Orthorhombic Co2CrCGe from first principles

The starting structure is that of Cr3GeC (Cmcm), with the Cr on one of its sites replaced by Co.

Method
VASP relaxed the atoms and the lattice in PBE, with PBE PAW potentials (C, Cr_pv, Co, Ge_d), a 520 eV cutoff, Gaussian smearing of 0.1 eV and 6×5×4 k-points along the computed cell's own vectors. The spins are collinear and spin–orbit coupling is left out, so no moment has an orbital part. An atom's moment is the part within a sphere round it, so the atoms' moments needn't add up to the cell's. In a test, such moments on V to Ni lay typically 0.2 to 0.4 μB from measured ordered moments. In a test, a search of spin orders like the one below ended with antiparallel spins for three in four known antiferromagnets, and with parallel ones for seven in eight ferromagnets.

Computing times, on virtual CPUs of a shared Intel Xeon server
Method | k-points | Work | Runs | Total CPU time
PBE (VASP) | 6×5×4 | 1 cell of 20 atoms, relaxed | 12 | 12 h
A total includes any relaxation, mostly from another method's geometry, and further runs for band edges, spin states, other properties or references, whose cells and meshes can differ.

The PBE formation energy is against the pure elements, each relaxed by the same method, and has no fitted corrections. In a test on known compounds, such values lay typically 0.05 eV per atom from measured enthalpies, and over 0.18 in one case of ten. It doesn't show whether the crystal is stable against other compounds.

Results
Net spin moment of the 20-atom cell: PBE gives 0.01 μB
Formation energy: PBE gives 0.006 eV/atom
Volume: PBE gives 10.86 Å³ per atom

In PBE the state given has antiparallel spins that cancel, and no gap or one of under 0.1 eV. Its spins started with sizes of 3 μB on Cr. The cell was doubled to hold this order. The crystal was first relaxed from a start with parallel spins, and two other patterns of signs were then tried at that geometry. The lower lay 51 meV per atom of Cr below the first state, so it was relaxed in its turn and is the one given. The first had parallel spins, with a net moment of 2.19 μB for this cell. An order that wasn't tried may lie lower. The relaxation kept the symmetry of the atoms and their starting spins. Any distortions of under 0.02 Å were then averaged out.

Structure
The crystal is orthorhombic (Cmcm). Its 20-atom cell in extended XYZ format, in Å:
20
Lattice="1.4266 -4.8463 0 5.7063 0 0 0 0 7.8518" pbc="T T T"
C 1.427 0 0
C 1.427 0 3.926
C 4.28 0 0
C 4.28 0 3.926
Cr 1.427 -0.237 5.889
Cr 2.853 -4.609 1.963
Cr 4.28 -0.237 5.889
Cr 5.706 -4.609 1.963
Co 1.427 -3.619 7.68
Co 2.853 -1.227 0.172
Co 1.427 -3.619 4.098
Co 2.853 -1.227 3.754
Co 4.28 -3.619 7.68
Co 5.706 -1.227 0.172
Co 4.28 -3.619 4.098
Co 5.706 -1.227 3.754
Ge 2.853 -2.46 5.889
Ge 1.427 -2.386 1.963
Ge 5.706 -2.46 5.889
Ge 4.28 -2.386 1.963

Spin moments in μB, in the same order of atoms:
PBE: 0.00 0.00 0.00 0.00 −1.66 1.66 1.66 −1.66 0.02 −0.01 0.02 −0.01 −0.01 0.02 −0.01 0.02 0.01 −0.01 −0.01 0.01